Crystal record: Cu2ZnSnSeS3 (Cm)

This crystal was modelled from Cu2ZnSnS4 (P-42m) by replacing 25% of the S by Se in an ordered pattern.

Method
r2SCAN: meta-GGA DFT (our DFT code), gave the structure
HSE06: hybrid DFT (our DFT code), relaxed for itself
PBEsol: plane-wave DFT (our DFT code), relaxed for itself
MACE-MPA-0: machine-learned potential, relaxed for itself

Computing times, on virtual CPUs of a shared AMD EPYC server
Method | k-points | One run
r2SCAN (our DFT code) | 7×7×7 | 2.5 min on 1 CPU
PBEsol (our DFT code) | 7×7×7 | 1.7 min on 1 CPU
mBEEF (VASP) | 7×7×7 | not given
HSE06 (our DFT code) | 6×6×6 | 82 s on 6 CPUs
MACE-MPA-0 | n/a | under 1 s on 1 CPU
One run is the wall time to compute the 8-atom cell from scratch, at fixed geometry with those k-points, plus any analysis of its bands, orbitals and charges, which differs between methods.

The formation energy's elemental references include the S8 molecule. The density of states is a broadened average over interpolated bands, and can be 20% or more from the value at the Fermi level itself.

Properties
Property | r2SCAN | HSE06 | PBEsol | MACE-MPA-0
Band gap (eV) | 0.05 | 0.94 | 0.00 | n/a
Formation energy (eV/atom) | −0.555 | −0.568 | −0.456 | −0.446
Volume per atom (Å³) | 20.58 | 20.94 | 20.17 | 21.24
Bulk modulus (GPa) | n/a | n/a | 76 | 61
Density of states within 0.4 eV of E_F (states/eV per atom) | n/a | n/a | 0.17 | n/a
Shear modulus (GPa) | n/a | n/a | 29 | 23
Debye temperature from elasticity (K) | n/a | n/a | 294 | 267

Stability
At 0 K, r2SCAN finds no imaginary vibration at the zone centre. Its r2SCAN energy of mixing from Cu2ZnSnS4 and Cu2ZnSnSe4 in the P-42m structure is +5 meV/atom.

Structure
The crystal is monoclinic (Cm). Its primitive cell in POSCAR format:
Cu2ZnSnSeS3
1.0
-5.4727 -0.0137 -0.007
-0.0137 -5.4727 -0.007
0.007 0.007 5.4971
Se S Cu Zn Sn
1 3 2 1 1
Direct
0.261 0.261 0.2274
0.2547 0.7417 0.7682
0.7412 0.7412 0.2433
0.7417 0.2547 0.7682
0.5141 0.9835 0.9892
0.9835 0.5141 0.9892
0.5048 0.5048 0.5109
0.9989 0.9989 0.5036